Relaxed structures: InCuGa2O4

In InCuGa2O4, one O atom in 16 (site 2 of 4) was replaced by N, S or Br. All runs used one cell of 32 atoms, in which the atoms and the lattice relaxed.

InCuGa2O4 (P-1), relaxed in r2SCAN:
{"group": "P-1", "cell": {"a": 2.956, "b": 5.163, "c": 12.751, "alpha": 78.66, "beta": 83.34, "gamma": 90.0}, "sites": [["Cu", "2i", 0.1247, 0.4598, 0.7505], ["Ga", "1a", 0, 0, 0], ["Ga", "1e", 0.5, 0.5, 0], ["Ga", "2i", 0.2527, 0.2542, 0.4946], ["In", "2i", 0.3746, 0.0341, 0.2508], ["O", "2i", 0.0461, 0.3832, 0.9078], ["O", "2i", 0.2047, 0.5354, 0.5906], ["O", "2i", 0.2868, 0.9401, 0.4263], ["O", "2i", 0.4639, 0.1382, 0.0722]]}

InCuGa2O4 (started in P-1), relaxed in PBEsol (doubtful: it relaxed to a cell whose proportions differ from the given one's by over 8%):
{"group": "C2/m", "cell": {"a": 25.286, "b": 2.964, "c": 5.162, "beta": 101.38}, "sites": [["Cu", "4i", 0.1247, 0, 0.4594], ["Ga", "2a", 0, 0, 0], ["Ga", "2d", 0, 0.5, 0.5], ["Ga", "4i", 0.2469, 0.5, 0.7451], ["In", "4i", 0.1255, 0.5, 0.9669], ["O", "4i", 0.0362, 0.5, 0.8615], ["O", "4i", 0.0465, 0, 0.3829], ["O", "4i", 0.2041, 0, 0.5347], ["O", "4i", 0.2133, 0.5, 0.0617]]}

InCuGa2O4 (started in P-1), relaxed in HSE06:
{"group": "C2/m", "cell": {"a": 25.289, "b": 2.959, "c": 5.202, "beta": 101.42}, "sites": [["Cu", "4i", 0.1249, 0, 0.4613], ["Ga", "2a", 0, 0, 0], ["Ga", "2d", 0, 0.5, 0.5], ["Ga", "4i", 0.2475, 0.5, 0.746], ["In", "4i", 0.1253, 0.5, 0.9679], ["O", "4i", 0.0359, 0.5, 0.8615], ["O", "4i", 0.046, 0, 0.3838], ["O", "4i", 0.205, 0, 0.5365], ["O", "4i", 0.2132, 0.5, 0.0598]]}

InCuGa2O4 (started in P-1), relaxed in HSE12s:
{"group": "C2/m", "cell": {"a": 25.171, "b": 2.944, "c": 5.179, "beta": 101.43}, "sites": [["Cu", "4i", 0.1249, 0, 0.4615], ["Ga", "2a", 0, 0, 0], ["Ga", "2d", 0, 0.5, 0.5], ["Ga", "4i", 0.2477, 0.5, 0.7459], ["In", "4i", 0.1253, 0.5, 0.9677], ["O", "4i", 0.0359, 0.5, 0.8619], ["O", "4i", 0.0457, 0, 0.3837], ["O", "4i", 0.2053, 0, 0.5369], ["O", "4i", 0.2132, 0.5, 0.0592]]}

N substituting for O (site 2 of 4) in InCuGa2O4 (P-1), 1 in 16, relaxed in r2SCAN:
32
Lattice="-0.0011 -5.9569 -0.0008 -1.1463 2.9789 5.0407 -11.4291 1.4864 -5.187" pbc="T T T"
O -10.714 -3.021 -4.132
O -10.716 -0.016 -4.133
In -8.625 -2.766 -3.695
In -8.627 0.202 -3.672
O -4.932 -4.484 -1.91
O -4.933 -1.505 -1.912
O -11.033 -1.516 -1.584
O -11.096 1.463 -1.625
Ga -6.063 -2.996 -1.338
Ga -6.063 -0.015 -1.338
Cu -9.191 -1.494 -1.153
Cu -9.234 1.485 -1.183
O -7.287 -1.504 -0.721
O -7.3 1.473 -0.726
Ga -12.507 -1.515 -0.177
Ga -0.068 -3.002 0.01
O -5.298 -2.996 0.568
O -5.296 -0.016 0.568
Cu -3.353 -2.996 1.015
Cu -3.37 -0.013 1.005
Ga -6.506 -1.507 1.193
Ga -6.513 1.474 1.19
N -1.527 -3.003 1.41
O -1.489 -0.022 1.422
O -7.642 -0.018 1.763
O -7.641 2.963 1.765
Ga -0.637 -4.473 2.451
Ga -0.639 -1.531 2.45
In -3.942 -1.45 3.588
In -3.939 1.533 3.569
O -1.809 -1.528 3.964
O -1.809 1.481 3.965

N substituting for O (site 2 of 4) in InCuGa2O4 (P-1), 1 in 16, relaxed in PBEsol (doubtful: it relaxed to a cell whose proportions differ from the given one's by over 8%):
32
Lattice="-0.0037 -5.9775 -0.0039 -1.1467 2.9914 5.0472 -11.3738 1.4838 -5.1749" pbc="T T T"
O -10.641 -3.062 -4.118
O -10.641 -0.046 -4.119
In -8.589 -2.57 -3.676
In -8.587 0.409 -3.643
O -4.921 -4.519 -1.906
O -4.92 -1.53 -1.907
O -10.975 -1.543 -1.571
O -11.039 1.446 -1.605
Ga -6.052 -3.025 -1.336
Ga -6.049 -0.034 -1.334
Cu -9.195 1.489 -1.161
Cu -9.151 -1.504 -1.138
O -7.27 -1.523 -0.712
O -7.285 1.465 -0.716
Ga -12.445 4.433 -0.156
Ga -0.061 -3.031 0.006
O -5.271 -3.024 0.574
O -5.269 -0.033 0.576
Cu -3.339 -3.022 1.013
Cu -3.356 -0.029 1.004
Ga -6.481 -1.53 1.199
Ga -6.487 1.462 1.198
N -1.517 -3.029 1.405
O -1.482 -0.038 1.416
O -7.63 -0.037 1.764
O -7.627 2.955 1.769
Ga -0.633 -1.556 2.448
Ga -0.629 1.474 2.451
In -3.933 -1.456 3.595
In -3.929 1.538 3.577
O -1.802 -1.551 3.967
O -1.801 1.472 3.969

N substituting for O (site 2 of 4) in InCuGa2O4 (P-1), 1 in 16, relaxed in HSE06:
32
Lattice="-0.001 -5.9647 -0.0005 -1.1571 2.9826 5.0707 -11.4072 1.4888 -5.1887" pbc="T T T"
O -10.698 -3.02 -4.137
O -10.699 -0.008 -4.137
In -8.615 -2.824 -3.685
In -8.615 0.146 -3.672
O -4.924 -4.485 -1.906
O -4.925 -1.503 -1.909
O -11.017 -1.512 -1.564
O -11.085 1.47 -1.621
Ga -6.05 -2.996 -1.327
Ga -6.049 -0.01 -1.327
Cu -9.223 1.492 -1.172
Cu -9.174 -1.492 -1.136
O -7.272 -1.502 -0.706
O -7.287 1.48 -0.713
Ga -12.485 -1.511 -0.158
Ga -0.082 -3 0.015
O -5.3 -2.995 0.586
O -5.299 -0.011 0.586
Cu -3.36 -2.995 1.031
Cu -3.374 -0.01 1.024
Ga -6.507 -1.504 1.215
Ga -6.513 1.481 1.212
N -1.524 -3.002 1.424
O -1.492 -0.018 1.432
O -7.636 -0.013 1.792
O -7.635 2.972 1.794
Ga -0.645 -4.477 2.462
Ga -0.646 -1.525 2.461
In -3.94 -1.467 3.614
In -3.938 1.522 3.601
O -1.814 -1.524 3.988
O -1.814 1.488 3.988

N substituting for O (site 2 of 4) in InCuGa2O4 (P-1), 1 in 16, relaxed in HSE12s:
32
Lattice="0.0017 -5.9337 0.0003 -1.1549 2.9669 5.0465 -11.3597 1.487 -5.1617" pbc="T T T"
O -10.655 -2.986 -4.114
O -10.657 0.007 -4.114
In -8.576 -2.918 -3.671
In -8.577 0.037 -3.668
O -4.898 -4.451 -1.896
O -4.9 -1.485 -1.899
O -10.978 -1.488 -1.554
O -11.044 1.479 -1.613
Ga -6.019 -2.97 -1.317
Ga -6.019 0 -1.317
Cu -9.184 1.486 -1.167
Cu -9.135 -1.482 -1.131
O -7.235 -1.485 -0.701
O -7.25 1.482 -0.707
Ga -12.439 -1.488 -0.15
Ga -0.081 -2.975 0.017
O -5.284 -2.969 0.585
O -5.283 0 0.584
Cu -3.354 -2.97 1.027
Cu -3.36 0 1.021
Ga -6.481 -1.486 1.211
Ga -6.49 1.483 1.207
N -1.52 -2.979 1.419
O -1.481 -0.01 1.426
O -7.602 -0.004 1.79
O -7.603 2.966 1.791
Ga -0.639 -4.446 2.455
Ga -0.643 -1.507 2.453
In -3.922 -1.45 3.6
In -3.92 1.523 3.58
O -1.808 -1.506 3.971
O -1.81 1.488 3.972

S substituting for O (site 2 of 4) in InCuGa2O4 (P-1), 1 in 16, relaxed in r2SCAN:
32
Lattice="0.002 -5.9403 0.0011 -1.1809 2.9696 5.0808 -11.808 1.4897 -5.2404" pbc="T T T"
O -11.07 -2.939 -4.15
O -11.064 -0.022 -4.151
In -8.869 -2.992 -3.81
In -8.845 -0.016 -3.781
Ga -12.24 0.041 -2.631
Ga -12.243 2.936 -2.629
O -5.115 -4.438 -1.916
O -5.117 -1.491 -1.916
O -11.363 -1.48 -1.649
O -11.335 1.489 -1.586
Ga -6.315 -2.963 -1.363
Ga -6.24 0.004 -1.322
Cu -9.456 -1.476 -1.208
Cu -9.422 1.481 -1.166
O -7.549 -1.473 -0.745
O -7.533 1.482 -0.738
Ga -12.848 1.49 -0.22
Ga -0.031 -0.001 0.052
O -5.691 -2.962 0.541
O -5.571 0.004 0.582
Cu -3.909 -2.958 0.951
Cu -3.443 0 1.092
Ga -6.803 -1.463 1.217
Ga -6.799 1.473 1.219
S -1.873 -2.973 1.299
O -1.358 -0.002 1.542
O -7.931 0.004 1.801
O -7.914 2.974 1.826
In -4.067 -1.479 3.546
In -4.067 1.488 3.547
O -1.76 -1.496 3.994
O -1.762 1.495 3.994

S substituting for O (site 2 of 4) in InCuGa2O4 (P-1), 1 in 16, relaxed in PBEsol (doubtful: it relaxed to a cell whose proportions differ from the given one's by over 8%):
32
Lattice="0.0022 -5.9544 0.0009 -1.1823 2.9768 5.0775 -11.7709 1.4935 -5.2253" pbc="T T T"
O -11.038 -2.951 -4.133
O -11.031 -0.015 -4.134
In -8.836 -3.006 -3.821
In -8.813 -0.022 -3.783
Ga -12.21 0.038 -2.619
Ga -12.213 2.946 -2.616
O -5.099 -4.447 -1.904
O -5.101 -1.495 -1.904
O -11.324 -1.484 -1.622
O -11.3 1.492 -1.575
Ga -6.302 -2.97 -1.356
Ga -6.224 0.005 -1.314
Cu -9.431 -1.478 -1.193
Cu -9.399 1.481 -1.156
O -7.534 -1.474 -0.736
O -7.519 1.484 -0.729
Ga -12.817 1.494 -0.205
Ga -0.038 -0.001 0.05
O -5.665 -2.968 0.546
O -5.518 0.005 0.596
Cu -3.886 -2.963 0.959
Cu -3.441 0 1.083
Ga -6.774 -1.467 1.225
Ga -6.77 1.479 1.226
S -1.854 -2.981 1.305
O -1.395 -0.002 1.527
O -7.903 0.006 1.798
O -7.89 2.983 1.829
In -4.061 -1.478 3.547
In -4.063 1.494 3.554
O -1.768 -1.499 3.99
O -1.771 1.497 3.99

S substituting for O (site 2 of 4) in InCuGa2O4 (P-1), 1 in 16, relaxed in HSE06:
32
Lattice="0.0013 -5.9279 0.001 -1.198 2.9634 5.12 -11.8297 1.485 -5.2453" pbc="T T T"
O -11.093 -0.028 -4.151
O -11.099 -2.929 -4.149
In -8.882 -2.978 -3.842
In -8.851 -0.01 -3.817
Ga -12.242 0.038 -2.6
Ga -12.247 2.932 -2.599
O -5.124 -4.431 -1.907
O -5.126 -1.491 -1.908
O -11.37 -1.479 -1.673
O -11.353 1.486 -1.556
Ga -6.339 -2.959 -1.351
Ga -6.258 0.002 -1.305
Cu -9.466 -1.476 -1.222
Cu -9.435 1.479 -1.157
O -7.573 -1.474 -0.743
O -7.554 1.478 -0.734
Ga -12.875 1.487 -0.191
Ga -0.058 -0.001 0.081
O -5.748 -2.958 0.563
O -5.638 0.001 0.603
Cu -3.967 -2.957 0.953
Ga -6.84 -1.46 1.249
Cu -3.423 0 1.155
S -1.925 -2.966 1.281
Ga -6.838 1.465 1.25
O -1.326 -0.001 1.591
O -7.974 0.002 1.847
O -7.951 2.967 1.867
In -4.084 -1.48 3.587
In -4.084 1.483 3.587
O -1.755 -1.501 4.028
O -1.758 1.501 4.028

Br substituting for O (site 2 of 4) in InCuGa2O4 (P-1), 1 in 16, relaxed in r2SCAN:
32
Lattice="0.3307 -5.8901 0.0717 -1.2618 2.946 5.0873 -12.6636 2.1773 -5.6635" pbc="T T T"
Ga -12.664 1.718 -5.373
O -11.66 0.221 -4.378
O -11.504 -2.549 -4.344
In -9.23 -2.508 -4.054
In -9.396 0.444 -4.089
Ga -12.789 3.157 -2.782
Ga -12.631 0.337 -2.747
O -5.32 -3.74 -2.192
O -5.475 -0.795 -2.249
O -11.67 -1.139 -1.909
O -11.795 1.811 -1.75
Ga -6.738 0.62 -1.658
Ga -6.572 -2.327 -1.622
Cu -9.79 -1.028 -1.482
In -3.389 -0.668 -1.495
Cu -9.91 1.921 -1.399
O -7.905 -0.916 -1.026
O -8.049 2.03 -1.043
Ga -13.379 1.737 -0.477
O -6.092 0.671 0.243
O -5.927 -2.259 0.279
Cu -4.043 -2.011 0.728
Cu -4.193 0.646 0.695
Ga -7.165 -0.851 0.94
Ga -7.303 2.096 0.912
Br -2.247 -3.527 1.257
O -8.515 3.512 1.519
O -8.35 0.569 1.555
O -0.987 -0.495 1.906
In -4.343 -0.665 3.079
O -1.356 -1.995 4.218
O -1.524 1.01 4.181

Br substituting for O (site 2 of 4) in InCuGa2O4 (P-1), 1 in 16, relaxed in PBEsol:
32
Lattice="0.3317 -5.9056 0.0721 -1.2521 2.9542 5.0795 -12.5449 2.1924 -5.6548" pbc="T T T"
Ga -12.565 1.73 -5.366
O -11.575 0.228 -4.375
O -11.419 -2.548 -4.341
In -9.144 -2.512 -4.053
In -9.31 0.448 -4.091
Ga -12.699 3.175 -2.775
Ga -12.54 0.343 -2.74
O -5.236 -3.743 -2.19
O -5.389 -0.79 -2.248
O -11.585 -1.135 -1.875
Ga -6.657 0.628 -1.659
O -11.702 1.823 -1.744
Ga -6.491 -2.326 -1.622
Cu -9.706 -1.024 -1.468
In -3.306 -0.664 -1.481
Cu -9.827 1.933 -1.394
O -7.829 -0.912 -1.024
O -7.974 2.042 -1.041
Ga -13.304 1.748 -0.475
O -5.999 0.679 0.239
O -5.834 -2.257 0.274
Cu -3.966 -2.002 0.722
Cu -4.116 0.645 0.69
Ga -7.073 -0.846 0.939
Ga -7.212 2.109 0.908
Br -2.226 -3.533 1.265
O -8.425 3.527 1.515
O -8.26 0.579 1.55
O -1.027 -0.499 1.906
In -4.239 -0.661 3.067
O -1.403 -2.005 4.205
O -1.573 1.01 4.168

Br substituting for O (site 2 of 4) in InCuGa2O4 (P-1), 1 in 16, relaxed in HSE06:
32
Lattice="0.3295 -5.8922 0.0718 -1.2565 2.9475 5.1247 -12.8504 2.164 -5.7563" pbc="T T T"
Ga -12.817 1.709 -5.411
O -11.642 -2.558 -4.388
O -11.796 0.21 -4.422
In -9.526 0.436 -4.173
In -9.362 -2.514 -4.13
Ga -12.747 0.332 -2.775
Ga -12.905 3.148 -2.809
O -5.449 -3.752 -2.259
O -5.599 -0.805 -2.318
O -11.768 -1.147 -1.981
O -11.909 1.804 -1.78
Ga -6.695 -2.336 -1.68
Ga -6.86 0.609 -1.716
In -3.51 -0.679 -1.569
Cu -9.897 -1.037 -1.541
Cu -10.018 1.914 -1.449
O -8.019 -0.925 -1.081
O -8.159 2.022 -1.097
Ga -13.481 1.731 -0.5
O -6.063 -2.269 0.233
O -6.226 0.659 0.197
Cu -4.324 0.723 0.636
Cu -4.166 -2.109 0.67
Ga -7.287 -0.861 0.9
Ga -7.432 2.087 0.869
Br -2.339 -3.534 1.269
O -8.474 0.558 1.524
O -8.64 3.504 1.488
O -0.918 -0.49 1.974
In -4.483 -0.678 3.089
O -1.267 -1.992 4.301
O -1.435 1.021 4.264
